Relaxed structures: HfZrN2O

In HfZrN2O, every Zr atom was replaced by Ti or Ge. Each began in the structure of HfZrN2O, and the atoms and the lattice relaxed within its symmetry.

HfZrN2O (I4mm), relaxed in LDA (GPAW):
{"group": "I4mm", "cell": {"a": 3.946, "c": 10.822}, "sites": [["Hf", "2a", 0, 0, 0.9962], ["N", "4b", 0, 0.5, 0.0664], ["O", "2a", 0, 0, 0.8176], ["Zr", "2a", 0, 0, 0.6396]]}

HfTiN2O (I4mm), relaxed in LDA (GPAW):
{"group": "I4mm", "cell": {"a": 3.841, "c": 10.295}, "sites": [["Hf", "2a", 0, 0, 0.9967], ["N", "4b", 0, 0.5, 0.0736], ["O", "2a", 0, 0, 0.8073], ["Ti", "2a", 0, 0, 0.6353]]}

HfGeN2O (I4mm), unstable to distortion according to a learned potential, relaxed in LDA (GPAW):
{"group": "I4mm", "cell": {"a": 3.785, "c": 10.404}, "sites": [["Ge", "2a", 0, 0, 0.6463], ["Hf", "2a", 0, 0, 0.9995], ["N", "4b", 0, 0.5, 0.085], ["O", "2a", 0, 0, 0.8148]]}

HfGeN2O (I4mm), held on the lattice of HfZrN2O, relaxed in r2SCAN (VASP):
{"group": "I4mm", "cell": {"a": 3.996, "c": 10.947}, "sites": [["Ge", "2a", 0, 0, 0.6506], ["Hf", "2a", 0, 0, 0.0005], ["N", "4b", 0, 0.5, 0.0812], ["O", "2a", 0, 0, 0.8169]]}

HfGeN2O (I4mm), held on the lattice of HfZrN2O, relaxed in PBEsol (VASP):
{"group": "I4mm", "cell": {"a": 3.978, "c": 10.922}, "sites": [["Ge", "2a", 0, 0, 0.6506], ["Hf", "2a", 0, 0, 0.0001], ["N", "4b", 0, 0.5, 0.0812], ["O", "2a", 0, 0, 0.8173]]}

HfGeN2O (I4mm), held on the lattice of HfZrN2O, relaxed in LDA (GPAW):
{"group": "I4mm", "cell": {"a": 3.946, "c": 10.823}, "sites": [["Ge", "2a", 0, 0, 0.6496], ["Hf", "2a", 0, 0, 0.0002], ["N", "4b", 0, 0.5, 0.0818], ["O", "2a", 0, 0, 0.8171]]}
